Relaxed structures from a DFT study of Sb on Zr's site in ZrO2 (P21/c)

They can include metastable forms and reference structures, such as a clean host or a free molecule. Learned potentials proposed many of the starting structures, and made any amorphous part.

A periodic cell (O48SbZr23, charge +1), relaxed in r2SCAN:
72
Lattice="6.0144 -5.2253 -5.2696 6.0144 5.2253 -5.2696 3.4302 0 10.5104" pbc="T T T"
O 8.549 0.891 -7.087
Zr 10.235 -0.241 -6.785
Zr 7.319 -2.838 -6.384
Zr 7.362 2.397 -6.378
O 9.061 -1.765 -6.057
O 10.916 1.278 -5.427
O 11.388 -1.279 -5.167
O 6.247 -1.25 -5.157
O 6.295 4.07 -5.078
O 8.101 1.74 -4.456
O 8.037 -3.562 -4.433
Zr 9.821 -2.414 -4.155
Zr 9.827 2.824 -4.185
Zr 12.071 0.214 -3.768
Zr 6.913 0.224 -3.739
O 8.634 -0.893 -3.459
O 5.41 -3.942 -2.825
O 10.492 1.337 -2.782
O 5.343 1.373 -2.74
O 5.805 -1.359 -2.524
O 10.979 -1.353 -2.544
O 5.896 3.936 -2.543
O 7.661 -4.375 -1.871
O 2.513 0.882 -1.819
O 7.669 0.865 -1.824
O 12.813 0.875 -1.849
Zr 14.545 -0.19 -1.556
Zr 4.242 -0.208 -1.53
Zr 9.409 -0.218 -1.55
Zr 6.49 -2.81 -1.112
Zr 6.506 2.389 -1.096
O 3.064 -1.731 -0.815
O 8.225 -1.749 -0.838
O 8.227 3.489 -0.826
O 4.908 1.265 -0.111
O 10.063 1.27 -0.139
O 5.399 -1.275 0.107
O 10.555 -1.267 0.09
O 7.244 -3.498 0.776
O 7.242 1.739 0.804
O 12.395 1.731 0.786
Zr 8.971 -2.387 1.084
Zr 8.974 2.835 1.099
Zr 6.055 0.218 1.516
Zr 11.207 0.217 1.501
Sb 0.92 0.19 1.602
O 2.597 -0.852 1.8
O 7.779 -0.879 1.801
O 12.937 -0.893 1.825
O 7.785 4.355 1.795
O 9.624 -3.876 2.493
O 4.474 1.339 2.518
O 9.645 1.341 2.496
O 4.918 -1.343 2.733
O 10.115 -1.341 2.724
O 10.107 3.887 2.753
O 6.807 0.874 3.434
Zr 8.542 -0.207 3.713
Zr 3.416 -0.219 3.756
Zr 5.619 -2.836 4.142
Zr 5.638 2.4 4.146
O 7.354 -1.739 4.423
O 7.405 3.477 4.436
O 9.196 -3.946 5.121
O 4.053 1.269 5.135
O 9.21 1.305 5.128
O 4.541 -1.269 5.378
O 6.379 1.75 6.065
Zr 8.1 -2.381 6.326
Zr 8.102 2.834 6.353
Zr 5.198 0.224 6.783
O 6.924 -0.866 7.06

A periodic cell (O48SbZr23, charge -1), relaxed in r2SCAN:
72
Lattice="6.0144 -5.2253 -5.2696 6.0144 5.2253 -5.2696 3.4302 0 10.5104" pbc="T T T"
O 8.485 0.822 -7.058
Zr 10.26 -0.225 -6.804
Zr 7.333 -2.838 -6.377
Zr 7.325 2.394 -6.379
O 9.071 -1.738 -6.086
O 10.915 1.245 -5.341
O 6.171 3.832 -5.29
O 6.26 -1.273 -5.153
O 11.415 -1.276 -5.14
O 8.104 -3.418 -4.458
O 8.074 1.773 -4.428
Zr 9.836 -2.381 -4.173
Zr 9.845 2.796 -4.171
Zr 6.906 0.209 -3.748
Zr 12.065 0.207 -3.735
O 8.664 -0.847 -3.464
O 5.332 1.3 -2.76
O 10.481 1.34 -2.741
O 5.226 -3.801 -2.634
O 5.86 -1.333 -2.522
O 10.965 -1.341 -2.52
O 5.731 3.779 -2.464
O 7.701 -4.342 -1.777
O 2.514 0.854 -1.808
O 7.665 0.867 -1.815
O 12.808 0.86 -1.832
Zr 14.566 -0.224 -1.55
Zr 4.248 -0.237 -1.541
Zr 9.389 -0.226 -1.532
Zr 6.457 -2.834 -1.098
Zr 6.471 2.367 -1.104
O 3.064 -1.761 -0.819
O 8.21 -1.745 -0.828
O 8.217 3.479 -0.839
O 4.903 1.25 -0.117
O 10.054 1.262 -0.123
O 5.395 -1.283 0.107
O 10.53 -1.273 0.108
O 7.224 -3.484 0.823
O 7.23 1.736 0.821
O 12.376 1.744 0.815
Zr 8.963 -2.402 1.088
Zr 8.967 2.824 1.085
Zr 6.048 0.21 1.529
Zr 11.203 0.214 1.522
Sb 1.036 0.207 1.59
O 7.783 -0.876 1.797
O 12.928 -0.868 1.782
O 2.78 -0.845 1.831
O 7.787 4.345 1.799
O 9.65 -3.897 2.46
O 4.482 1.346 2.513
O 9.609 1.345 2.499
O 10.097 -1.356 2.728
O 10.135 3.875 2.684
O 5.021 -1.361 2.754
O 6.804 0.873 3.439
Zr 8.53 -0.231 3.729
Zr 3.437 -0.235 3.76
Zr 5.637 -2.847 4.16
Zr 5.621 2.398 4.152
O 7.329 -1.717 4.446
O 7.28 3.523 4.437
O 9.106 -3.865 5.001
O 9.19 1.227 5.133
O 4.054 1.262 5.142
O 4.534 -1.275 5.362
O 6.381 1.733 6.065
Zr 8.108 2.833 6.341
Zr 8.133 -2.426 6.355
Zr 5.21 0.206 6.777
O 6.939 -0.887 7.063

A periodic cell (O48SbZr23, atomic moments summing to 0.9 μB), relaxed in r2SCAN:
72
Lattice="6.0144 -5.2253 -5.2696 6.0144 5.2253 -5.2696 3.4302 0 10.5104" pbc="T T T"
O 8.523 0.868 -7.076
Zr 10.253 -0.222 -6.797
Zr 7.328 -2.831 -6.382
Zr 7.344 2.406 -6.377
O 9.071 -1.743 -6.075
O 10.918 1.27 -5.384
O 6.256 -1.25 -5.157
O 11.404 -1.269 -5.158
O 6.243 3.95 -5.189
O 8.073 -3.474 -4.446
O 8.092 1.762 -4.445
Zr 9.831 -2.39 -4.168
Zr 9.841 2.815 -4.181
Zr 12.072 0.217 -3.755
Zr 6.915 0.226 -3.746
O 8.654 -0.861 -3.464
O 5.343 1.35 -2.753
O 10.491 1.345 -2.764
O 5.329 -3.862 -2.724
O 5.836 -1.332 -2.525
O 10.977 -1.341 -2.535
O 5.832 3.872 -2.51
O 7.683 -4.357 -1.825
O 2.518 0.878 -1.817
O 7.671 0.874 -1.82
O 12.816 0.875 -1.844
Zr 14.562 -0.2 -1.554
Zr 4.247 -0.214 -1.538
Zr 9.403 -0.214 -1.544
Zr 6.475 -2.812 -1.108
Zr 6.494 2.388 -1.103
O 3.069 -1.738 -0.819
O 8.223 -1.743 -0.838
O 8.227 3.492 -0.832
O 4.911 1.267 -0.118
O 10.064 1.273 -0.133
O 5.399 -1.271 0.104
O 10.548 -1.263 0.097
O 7.238 -3.483 0.795
O 7.239 1.744 0.81
O 12.391 1.744 0.798
Zr 8.971 -2.388 1.083
Zr 8.973 2.837 1.089
Zr 6.056 0.223 1.518
Zr 11.211 0.225 1.509
Sb 0.978 0.2 1.607
O 2.684 -0.852 1.821
O 7.784 -0.871 1.797
O 12.939 -0.874 1.802
O 7.79 4.357 1.794
O 9.643 -3.88 2.471
O 4.48 1.347 2.511
O 9.632 1.35 2.496
O 4.97 -1.345 2.74
O 10.109 -1.34 2.724
O 10.123 3.887 2.715
O 6.809 0.882 3.431
Zr 8.539 -0.212 3.719
Zr 3.435 -0.223 3.758
Zr 5.634 -2.837 4.149
Zr 5.633 2.407 4.145
O 7.341 -1.715 4.434
O 7.349 3.503 4.429
O 9.143 -3.887 5.048
O 4.057 1.273 5.134
O 9.202 1.275 5.125
O 4.543 -1.264 5.368
O 6.386 1.746 6.059
Zr 8.124 -2.398 6.338
Zr 8.113 2.843 6.342
Zr 5.21 0.224 6.777
O 6.935 -0.871 7.061

A periodic cell (O96SbZr47, charge +1), relaxed in r2SCAN:
144
Lattice="-4.2916 10.4506 -5.2504 -4.2916 -10.4506 -5.2504 -6.8758 0 10.5295" pbc="T T T"
Sb -7.656 0.181 -8.893
O -9.177 1.286 -8.062
O -8.695 -1.285 -7.777
O -6.934 0.846 -7.092
O -6.927 -4.348 -7.049
Zr -10.371 -0.227 -6.75
Zr -8.091 -2.829 -6.323
Zr -8.103 2.417 -6.336
O -6.366 -1.733 -6.054
O -6.373 3.479 -6.062
O -4.551 -9.162 -5.38
O -4.534 -3.954 -5.359
O -9.682 1.279 -5.388
O -4.539 1.272 -5.357
O -4.526 6.53 -5.356
O -9.206 -1.267 -5.133
O -7.354 -3.478 -4.42
O -7.351 1.736 -4.439
O -7.357 6.975 -4.415
Zr -5.634 -7.611 -4.166
Zr -10.782 -2.398 -4.128
Zr -5.618 -2.394 -4.131
Zr -5.626 2.842 -4.133
Zr -5.635 8.062 -4.137
Zr -8.546 -5.006 -3.71
Zr -3.392 -5.01 -3.721
Zr -8.537 0.217 -3.717
Zr -3.388 0.225 -3.716
Zr -8.551 5.446 -3.705
Zr -3.392 5.455 -3.715
O -6.811 -6.089 -3.436
O -11.966 -0.873 -3.424
O -6.805 -0.87 -3.429
O -6.812 4.361 -3.431
O -10.121 -3.88 -2.717
O -4.958 -3.883 -2.725
O -10.114 1.342 -2.735
O -4.967 1.354 -2.727
O -4.963 6.609 -2.715
O -4.504 -6.593 -2.501
O -9.632 -1.343 -2.498
O -4.476 -1.343 -2.495
O -9.642 3.881 -2.485
O -4.486 3.898 -2.499
O -7.792 -4.351 -1.79
O -2.637 -4.36 -1.794
O -12.945 0.875 -1.792
O -7.79 0.874 -1.797
O -2.646 0.877 -1.801
O -7.795 6.099 -1.79
Zr -6.064 -5.44 -1.51
Zr -11.209 -0.213 -1.509
Zr -6.058 -0.217 -1.507
Zr -6.063 5.014 -1.503
Zr -8.972 -2.826 -1.08
Zr -3.812 -2.829 -1.087
Zr -8.975 2.392 -1.083
Zr -3.833 2.403 -1.09
Zr -8.988 7.612 -1.078
O -7.248 -6.957 -0.795
O -2.038 -1.754 -0.808
O -12.388 -1.739 -0.791
O -7.238 -1.74 -0.797
O -7.247 3.49 -0.798
O -2.091 3.488 -0.816
O -7.244 8.706 -0.802
O -5.387 -3.954 -0.098
O -10.557 -3.949 -0.087
O -10.555 1.267 -0.091
O -5.399 1.269 -0.097
O -10.555 6.482 -0.088
O -5.39 6.494 -0.094
O -10.068 -6.488 0.133
O -4.909 -6.494 0.129
O -10.065 -1.266 0.138
O -4.903 -1.268 0.132
O -10.088 3.942 0.15
O -4.918 3.958 0.131
O -8.218 -8.716 0.83
O -13.373 -3.474 0.85
O -8.22 -3.487 0.842
O -8.223 1.74 0.838
O -3.069 1.74 0.825
O -8.225 6.965 0.839
O -13.439 1.655 0.867
Zr -6.492 -7.619 1.117
Zr -11.637 -2.405 1.115
Zr -6.488 -2.395 1.123
Zr -11.653 2.814 1.145
Zr -6.492 2.833 1.122
Zr -9.404 -5.008 1.548
Zr -9.401 0.219 1.544
Zr -4.254 0.221 1.539
Zr -9.41 5.44 1.544
O -7.682 -6.113 1.846
O -12.856 -0.857 1.835
O -7.676 -0.874 1.833
O -2.51 -0.875 1.836
O -7.676 4.356 1.831
O -12.842 4.328 1.853
O -10.977 -3.882 2.539
O -5.838 -3.885 2.536
O -10.986 1.338 2.543
O -5.822 1.342 2.532
O -10.982 6.564 2.54
O -10.506 -6.573 2.761
O -10.534 -1.346 2.762
O -5.345 -1.344 2.763
O -10.506 3.875 2.765
O -5.347 3.884 2.758
O -10.507 9.107 2.791
O -8.662 -4.373 3.481
O -8.663 0.866 3.472
O -3.479 0.89 3.451
O -8.657 6.104 3.468
Zr -6.918 5.011 3.746
Zr -6.934 -5.463 3.764
Zr -12.069 -5.44 3.755
Zr -12.033 -0.221 3.788
Zr -6.925 -0.22 3.753
Zr -12.066 5.018 3.761
Zr -9.864 -8.069 4.163
Zr -9.832 -2.84 4.181
Zr -9.832 2.4 4.179
Zr -4.687 2.399 4.169
Zr -9.818 7.62 4.173
O -8.129 -6.997 4.498
O -8.105 -1.75 4.459
O -8.104 3.487 4.454
O -6.26 1.269 5.157
O -10.931 -6.487 5.395
O -10.914 -1.268 5.405
O -5.783 -1.273 5.396
O -10.935 3.976 5.399
O -10.886 9.302 5.471
O -9.084 -3.491 6.104
O -9.092 1.754 6.1
Zr -7.355 -2.394 6.388
Zr -7.356 2.839 6.373
Zr -5.113 0.218 6.796
O -8.532 -0.863 7.085
O -8.537 4.367 7.083
O -6.695 1.345 7.779
Zr -7.787 -0.188 9.005

A periodic cell (O96SbZr47, charge -1), relaxed in r2SCAN:
144
Lattice="-4.2916 10.4506 -5.2504 -4.2916 -10.4506 -5.2504 -6.8758 0 10.5295" pbc="T T T"
Sb -7.531 0.211 -8.917
O -8.866 -1.447 -7.697
O -6.923 -4.356 -7.063
O -6.89 0.887 -7.019
Zr -10.342 -0.218 -6.769
Zr -8.118 -2.854 -6.343
Zr -8.14 2.4 -6.33
O -6.374 -1.741 -6.077
O -6.381 3.485 -6.064
O -4.624 -9.075 -5.502
O -4.532 -3.951 -5.369
O -4.518 1.264 -5.353
O -4.535 6.448 -5.366
O -9.694 1.253 -5.307
O -9.203 -1.275 -5.106
O -7.358 -3.487 -4.413
O -7.363 1.742 -4.416
O -7.367 6.96 -4.429
Zr -5.629 8.06 -4.159
Zr -5.602 -7.646 -4.148
Zr -10.776 -2.394 -4.134
Zr -5.628 -2.396 -4.149
Zr -5.628 2.829 -4.147
Zr -8.532 -5.02 -3.717
Zr -3.385 -5.005 -3.727
Zr -8.55 0.215 -3.708
Zr -3.384 0.22 -3.715
Zr -8.541 5.443 -3.718
Zr -3.391 5.438 -3.734
O -6.8 -6.103 -3.437
O -11.949 -0.868 -3.422
O -6.811 -0.871 -3.442
O -6.814 4.347 -3.438
O -10.11 -3.886 -2.728
O -4.969 -3.879 -2.741
O -10.124 1.343 -2.704
O -4.977 1.341 -2.739
O -4.969 6.525 -2.749
O -5.073 -9.014 -2.617
O -4.45 -6.54 -2.51
O -9.636 -1.349 -2.487
O -4.492 -1.346 -2.515
O -9.63 3.874 -2.499
O -4.481 3.869 -2.513
O -7.79 -4.368 -1.793
O -2.633 -4.349 -1.806
O -12.949 0.858 -1.779
O -7.795 0.858 -1.785
O -2.653 0.868 -1.814
O -7.79 6.089 -1.795
Zr -6.052 -5.454 -1.525
Zr -11.216 -0.223 -1.494
Zr -6.053 -0.221 -1.519
Zr -6.052 5.002 -1.524
Zr -8.966 -2.838 -1.092
Zr -3.829 -2.832 -1.1
Zr -8.971 2.388 -1.084
Zr -3.816 2.392 -1.097
Zr -8.965 7.619 -1.088
O -7.232 -6.978 -0.808
O -12.39 -1.754 -0.796
O -7.237 -1.754 -0.817
O -2.17 -1.7 -0.812
O -7.235 3.47 -0.816
O -2.116 3.517 -0.814
O -7.25 8.709 -0.792
O -10.54 -3.968 -0.1
O -5.406 -3.968 -0.106
O -10.544 1.263 -0.085
O -5.398 1.265 -0.111
O -10.541 6.493 -0.095
O -5.396 6.486 -0.105
O -10.057 -6.496 0.128
O -4.913 -6.501 0.123
O -10.055 -1.279 0.135
O -4.928 -1.271 0.121
O -10.044 3.961 0.13
O -4.915 3.957 0.118
O -8.221 -8.702 0.838
O -8.223 -3.483 0.836
O -8.221 1.742 0.84
O -13.356 1.818 0.834
O -3.078 1.753 0.829
O -8.219 6.967 0.84
O -13.383 -3.461 0.857
Zr -6.486 -7.629 1.121
Zr -11.616 -2.424 1.117
Zr -6.485 -2.4 1.111
Zr -11.62 2.846 1.119
Zr -6.482 2.826 1.108
Zr -9.393 -5.017 1.541
Zr -9.403 0.213 1.548
Zr -4.246 0.215 1.527
Zr -9.395 5.445 1.549
O -7.659 -6.092 1.816
O -7.661 -0.867 1.812
O -2.524 -0.862 1.808
O -12.662 -0.837 1.85
O -12.799 4.38 1.82
O -7.66 4.354 1.813
O -10.967 -3.892 2.531
O -5.822 -3.884 2.522
O -5.83 1.343 2.514
O -10.963 1.352 2.548
O -10.973 6.574 2.533
O -5.342 -1.355 2.744
O -5.335 3.873 2.747
O -10.474 9.107 2.719
O -10.493 -6.573 2.756
O -10.434 -1.361 2.784
O -10.483 3.885 2.766
O -8.642 -4.362 3.461
O -3.531 0.841 3.468
O -8.644 0.862 3.468
O -8.646 6.072 3.47
Zr -6.906 -5.447 3.745
Zr -6.906 -0.22 3.735
Zr -6.913 5.001 3.734
Zr -12.074 -5.448 3.756
Zr -12.011 -0.234 3.791
Zr -12.075 4.996 3.754
Zr -9.844 -8.057 4.161
Zr -9.816 -2.845 4.176
Zr -9.824 2.394 4.175
Zr -4.673 2.387 4.155
Zr -9.85 7.623 4.164
O -8.081 -6.961 4.439
O -8.084 -1.748 4.448
O -8.085 3.47 4.441
O -6.247 1.267 5.137
O -11.015 9.05 5.247
O -10.922 -6.475 5.385
O -10.914 -1.274 5.401
O -5.764 -1.268 5.366
O -10.916 3.934 5.391
O -9.074 -3.477 6.096
O -9.071 1.74 6.094
Zr -7.337 -2.39 6.369
Zr -7.339 2.828 6.368
Zr -5.105 0.212 6.781
O -8.529 -0.873 7.081
O -8.524 4.354 7.074
O -6.666 1.337 7.74
Zr -7.771 -0.22 9.005

A periodic cell (O96SbZr47, atomic moments summing to 0.9 μB), relaxed in r2SCAN:
144
Lattice="-4.2916 10.4506 -5.2504 -4.2916 -10.4506 -5.2504 -6.8758 0 10.5295" pbc="T T T"
Sb -7.602 0.193 -8.895
O -8.762 -1.356 -7.746
O -6.925 -4.348 -7.058
O -6.915 0.862 -7.056
Zr -10.35 -0.218 -6.762
Zr -8.105 -2.836 -6.338
Zr -8.125 2.41 -6.335
O -6.368 -1.734 -6.064
O -6.377 3.478 -6.068
O -4.593 -9.113 -5.444
O -4.532 -3.949 -5.366
O -4.53 1.268 -5.358
O -4.532 6.488 -5.365
O -9.689 1.269 -5.345
O -9.203 -1.268 -5.122
O -7.356 -3.481 -4.42
O -7.357 1.737 -4.431
O -7.361 6.968 -4.425
Zr -5.615 -7.625 -4.156
Zr -5.627 8.061 -4.151
Zr -10.778 -2.395 -4.134
Zr -5.623 -2.392 -4.141
Zr -5.628 2.834 -4.143
Zr -8.539 -5.01 -3.716
Zr -3.387 -5.005 -3.726
Zr -8.544 0.217 -3.713
Zr -3.384 0.224 -3.716
Zr -8.545 5.447 -3.714
Zr -3.39 5.447 -3.726
O -6.806 -6.093 -3.437
O -11.957 -0.87 -3.426
O -6.808 -0.869 -3.436
O -6.812 4.355 -3.437
O -4.969 -9.086 -2.708
O -10.115 -3.881 -2.724
O -4.963 -3.878 -2.736
O -10.118 1.344 -2.72
O -4.971 1.349 -2.734
O -4.964 6.571 -2.734
O -4.474 -6.561 -2.504
O -9.635 -1.344 -2.494
O -4.484 -1.342 -2.505
O -9.636 3.879 -2.493
O -4.485 3.886 -2.509
O -7.79 -4.356 -1.794
O -2.635 -4.355 -1.802
O -12.948 0.867 -1.788
O -7.792 0.869 -1.793
O -2.649 0.874 -1.807
O -7.792 6.096 -1.795
Zr -6.057 -5.444 -1.519
Zr -11.214 -0.217 -1.503
Zr -6.056 -0.217 -1.514
Zr -6.058 5.009 -1.515
Zr -8.969 -2.83 -1.089
Zr -3.819 -2.831 -1.095
Zr -8.973 2.393 -1.084
Zr -3.822 2.399 -1.095
Zr -8.975 7.619 -1.086
O -7.238 -6.967 -0.804
O -12.39 -1.745 -0.793
O -7.237 -1.743 -0.807
O -2.098 -1.733 -0.814
O -7.241 3.483 -0.808
O -2.105 3.507 -0.815
O -7.242 8.709 -0.802
O -10.546 -3.957 -0.096
O -5.396 -3.959 -0.104
O -10.549 1.267 -0.09
O -5.397 1.269 -0.106
O -10.547 6.491 -0.094
O -5.391 6.493 -0.104
O -10.062 -6.492 0.129
O -4.912 -6.496 0.124
O -10.062 -1.27 0.135
O -4.913 -1.267 0.125
O -10.067 3.953 0.14
O -4.917 3.96 0.124
O -8.219 -8.708 0.832
O -13.376 -3.47 0.85
O -8.221 -3.484 0.836
O -8.221 1.741 0.836
O -3.073 1.748 0.826
O -8.221 6.967 0.837
O -13.395 1.745 0.852
Zr -6.489 -7.622 1.119
Zr -11.627 -2.416 1.113
Zr -6.485 -2.395 1.116
Zr -11.639 2.829 1.132
Zr -6.487 2.831 1.113
Zr -9.4 -5.011 1.543
Zr -9.402 0.219 1.544
Zr -4.247 0.22 1.532
Zr -9.404 5.446 1.546
O -7.671 -6.1 1.83
O -7.669 -0.87 1.821
O -2.511 -0.867 1.821
O -12.819 4.356 1.834
O -7.669 4.355 1.822
O -12.771 -0.86 1.851
O -10.973 -3.885 2.532
O -5.829 -3.883 2.527
O -10.978 1.342 2.543
O -5.824 1.344 2.521
O -10.979 6.571 2.535
O -10.5 -6.571 2.758
O -10.492 -1.349 2.77
O -5.342 -1.346 2.751
O -10.495 3.88 2.764
O -5.343 3.88 2.751
O -10.49 9.107 2.751
O -8.651 -4.364 3.467
O -8.654 0.866 3.467
O -3.501 0.867 3.459
O -8.651 6.093 3.468
Zr -6.915 -0.219 3.742
Zr -6.916 5.008 3.74
Zr -6.92 -5.454 3.754
Zr -12.072 -5.441 3.754
Zr -12.021 -0.227 3.79
Zr -12.071 5.006 3.755
Zr -9.853 -8.062 4.163
Zr -9.825 -2.84 4.176
Zr -9.829 2.398 4.174
Zr -4.68 2.395 4.161
Zr -9.838 7.626 4.169
O -8.097 3.481 4.447
O -8.104 -6.975 4.469
O -8.097 -1.745 4.451
O -6.253 1.269 5.144
O -10.925 -6.478 5.388
O -10.913 -1.269 5.4
O -5.772 -1.269 5.378
O -10.928 3.955 5.394
O -10.943 9.167 5.36
O -9.079 -3.483 6.096
O -9.081 1.748 6.094
Zr -7.347 -2.389 6.376
Zr -7.346 2.834 6.368
Zr -5.108 0.217 6.786
O -8.531 -0.866 7.08
O -8.531 4.36 7.078
O -6.679 1.342 7.758
Zr -7.776 -0.205 9.005

A periodic cell (O48SbZr23, charge +1), relaxed in HSE06:
72
Lattice="6.0144 -5.2253 -5.2696 6.0144 5.2253 -5.2696 3.4302 0 10.5104" pbc="T T T"
O 8.58 0.922 -7.128
Zr 10.223 -0.269 -6.772
Zr 7.388 2.384 -6.394
O 9.024 -1.737 -6.002
O 10.939 1.273 -5.459
O 6.224 -1.213 -5.153
O 11.355 -1.295 -5.142
O 6.263 4.164 -5.026
O 8.004 -3.635 -4.465
O 8.137 1.699 -4.498
Zr 9.838 2.815 -4.187
Zr 9.804 -2.421 -4.148
Zr 12.075 0.213 -3.776
Zr 6.923 0.236 -3.743
O 8.601 -0.944 -3.417
O 5.453 -3.967 -2.887
O 10.502 1.324 -2.806
O 5.366 1.363 -2.76
O 5.788 -1.369 -2.512
O 10.957 -1.357 -2.531
O 5.88 3.922 -2.492
O 7.697 -4.36 -1.852
O 2.539 0.919 -1.857
O 7.697 0.896 -1.859
O 12.82 0.912 -1.899
Zr 9.407 -0.225 -1.55
Zr 14.537 -0.162 -1.56
Zr 4.235 -0.219 -1.537
Zr 6.499 -2.809 -1.109
Zr 6.518 2.371 -1.087
O 3.045 -1.697 -0.772
O 8.202 -1.716 -0.801
O 8.208 3.516 -0.779
O 10.082 1.269 -0.156
O 4.922 1.26 -0.124
O 5.389 -1.285 0.121
O 10.54 -1.27 0.103
O 12.422 1.693 0.749
O 7.26 -3.521 0.753
O 7.264 1.699 0.774
Zr 8.966 -2.381 1.083
Zr 8.964 2.842 1.111
Zr 6.057 0.221 1.514
Zr 11.215 0.22 1.493
Sb 0.961 0.147 1.673
O 7.757 -0.908 1.838
O 7.757 4.324 1.828
O 2.589 -0.922 1.872
O 12.909 -0.944 1.879
O 9.657 -3.887 2.442
O 4.483 1.323 2.499
O 9.673 1.332 2.474
O 4.914 -1.352 2.75
O 10.089 -1.34 2.734
O 10.086 3.885 2.784
O 6.837 0.932 3.386
Zr 8.533 -0.2 3.713
Zr 3.44 -0.235 3.782
Zr 5.626 -2.845 4.145
Zr 10.735 -2.848 4.105
Zr 5.65 2.402 4.145
O 7.296 -1.66 4.465
O 7.386 3.536 4.483
O 9.105 -3.81 4.966
O 4.092 1.273 5.115
O 9.233 1.35 5.107
O 4.519 -1.277 5.405
O 6.42 1.715 6.024
Zr 8.113 -2.383 6.298
Zr 8.099 2.846 6.353
Zr 5.224 0.226 6.779
O 6.901 -0.908 7.099

A periodic cell (O48SbZr23, net moment 1 μB), relaxed in HSE06:
72
Lattice="6.0144 -5.2253 -5.2696 6.0144 5.2253 -5.2696 3.4302 0 10.5104" pbc="T T T"
O 8.531 0.876 -7.09
Zr 10.248 -0.224 -6.798
Zr 7.327 -2.832 -6.385
Zr 7.346 2.404 -6.377
O 9.062 -1.735 -6.062
O 10.93 1.27 -5.391
O 6.245 -1.25 -5.15
O 11.396 -1.268 -5.152
O 6.229 3.942 -5.19
O 8.083 -3.482 -4.459
O 8.102 1.751 -4.459
Zr 9.832 -2.384 -4.171
Zr 9.842 2.811 -4.186
Zr 12.075 0.219 -3.751
Zr 6.916 0.226 -3.743
O 8.645 -0.871 -3.45
O 5.353 1.349 -2.76
O 10.502 1.344 -2.77
O 5.339 -3.857 -2.727
O 5.825 -1.331 -2.517
O 10.967 -1.34 -2.527
O 5.819 3.869 -2.499
O 12.823 0.886 -1.858
O 7.692 -4.349 -1.835
O 2.524 0.887 -1.829
O 7.679 0.883 -1.834
Zr 14.561 -0.198 -1.557
Zr 4.243 -0.214 -1.539
Zr 9.401 -0.214 -1.545
Zr 6.474 -2.809 -1.1
Zr 6.495 2.385 -1.102
O 3.063 -1.731 -0.805
O 8.215 -1.734 -0.826
O 8.22 3.501 -0.819
O 4.921 1.268 -0.124
O 10.075 1.274 -0.139
O 5.389 -1.27 0.112
O 10.536 -1.263 0.104
O 7.247 -3.493 0.781
O 7.249 1.737 0.797
O 12.399 1.733 0.784
Zr 8.969 -2.385 1.081
Zr 8.973 2.84 1.089
Zr 6.059 0.225 1.519
Zr 11.213 0.224 1.512
Sb 0.986 0.199 1.612
O 2.678 -0.868 1.84
O 7.775 -0.88 1.809
O 12.932 -0.883 1.815
O 7.781 4.348 1.807
O 9.653 -3.88 2.46
O 4.49 1.347 2.503
O 9.643 1.349 2.487
O 4.958 -1.345 2.745
O 10.097 -1.339 2.73
O 10.113 3.887 2.722
O 6.817 0.893 3.415
Zr 8.536 -0.212 3.717
Zr 3.44 -0.225 3.762
Zr 5.636 2.405 4.148
Zr 5.637 -2.837 4.153
O 7.332 -1.705 4.445
O 7.34 3.514 4.442
O 9.147 -3.878 5.032
O 4.069 1.275 5.128
O 9.213 1.275 5.118
O 4.533 -1.266 5.376
O 6.393 1.737 6.046
Zr 8.121 -2.396 6.333
Zr 8.11 2.844 6.338
Zr 5.213 0.224 6.779
O 6.927 -0.881 7.076

A periodic cell (O48SbZr23, charge -1), relaxed in HSE06:
72
Lattice="6.0144 -5.2253 -5.2696 6.0144 5.2253 -5.2696 3.4302 0 10.5104" pbc="T T T"
O 8.493 0.838 -7.079
Zr 10.251 -0.224 -6.809
Zr 7.331 -2.835 -6.379
Zr 7.322 2.395 -6.377
O 9.062 -1.723 -6.066
O 10.927 1.246 -5.342
O 6.142 3.801 -5.316
O 6.247 -1.28 -5.14
O 11.404 -1.273 -5.13
O 8.123 -3.429 -4.472
O 8.084 1.758 -4.444
Zr 9.841 -2.371 -4.174
Zr 9.845 2.789 -4.178
Zr 6.907 0.208 -3.744
Zr 12.069 0.21 -3.731
O 8.654 -0.862 -3.446
O 5.343 1.295 -2.77
O 10.493 1.338 -2.749
O 5.228 -3.785 -2.622
O 5.847 -1.325 -2.512
O 10.954 -1.338 -2.512
O 5.701 3.761 -2.444
O 12.819 0.878 -1.852
O 7.718 -4.326 -1.793
O 2.52 0.869 -1.821
O 7.673 0.88 -1.829
Zr 14.562 -0.228 -1.554
Zr 4.242 -0.237 -1.543
Zr 9.383 -0.223 -1.534
Zr 6.454 -2.828 -1.091
Zr 6.472 2.366 -1.105
O 3.055 -1.748 -0.803
O 8.2 -1.733 -0.815
O 8.21 3.495 -0.825
O 4.917 1.253 -0.125
O 10.066 1.266 -0.132
O 5.383 -1.285 0.113
O 10.514 -1.274 0.117
O 7.238 -3.501 0.8
O 7.241 1.722 0.806
O 12.387 1.724 0.795
Zr 8.958 -2.4 1.085
Zr 8.963 2.827 1.082
Zr 6.054 0.213 1.532
Zr 11.205 0.215 1.523
Sb 1.076 0.219 1.607
O 7.771 -0.892 1.815
O 12.916 -0.879 1.795
O 7.776 4.33 1.815
O 2.787 -0.862 1.853
O 9.662 -3.896 2.446
O 4.497 1.346 2.505
O 9.619 1.344 2.49
O 10.083 -1.355 2.737
O 10.123 3.878 2.685
O 5.012 -1.36 2.766
O 6.816 0.889 3.422
Zr 8.525 -0.235 3.731
Zr 3.448 -0.24 3.768
Zr 5.643 -2.85 4.162
Zr 5.625 2.398 4.154
O 7.318 -1.702 4.464
O 7.257 3.541 4.451
O 9.109 -3.852 4.977
O 9.204 1.217 5.125
O 4.068 1.263 5.134
O 4.525 -1.276 5.369
O 6.39 1.716 6.048
Zr 8.103 2.834 6.334
Zr 8.128 -2.429 6.355
Zr 5.214 0.207 6.781
O 6.927 -0.904 7.085
